Relaxed structures: SiIn

The crystal structure of SiIn was changed from I-4m2 to zinc blende, rocksalt or wurtzite. The composition was held, and the atoms and the lattice relaxed within each structure's symmetry.

SiIn (I-4m2), unstable to distortion according to a learned potential, relaxed in PBE (Quantum ESPRESSO):
{"group": "I-4m2", "cell": {"a": 5.39, "c": 2.98}, "sites": [["In", "2c", 0, 0.5, 0.25], ["Si", "2a", 0, 0, 0]]}

SiIn (F-43m), unstable to distortion according to a learned potential, relaxed in PBE (Quantum ESPRESSO):
{"group": "F-43m", "cell": {"a": 6.101}, "sites": [["In", "4a", 0, 0, 0], ["Si", "4d", 0.25, 0.25, 0.75]]}

SiIn (P63mc), unstable to distortion according to a learned potential, relaxed in PBE (Quantum ESPRESSO):
{"group": "P6_3mc", "cell": {"a": 4.06, "c": 7.725}, "sites": [["In", "2b", "1/3", "2/3", 0.0199], ["Si", "2b", "1/3", "2/3", 0.3561]]}
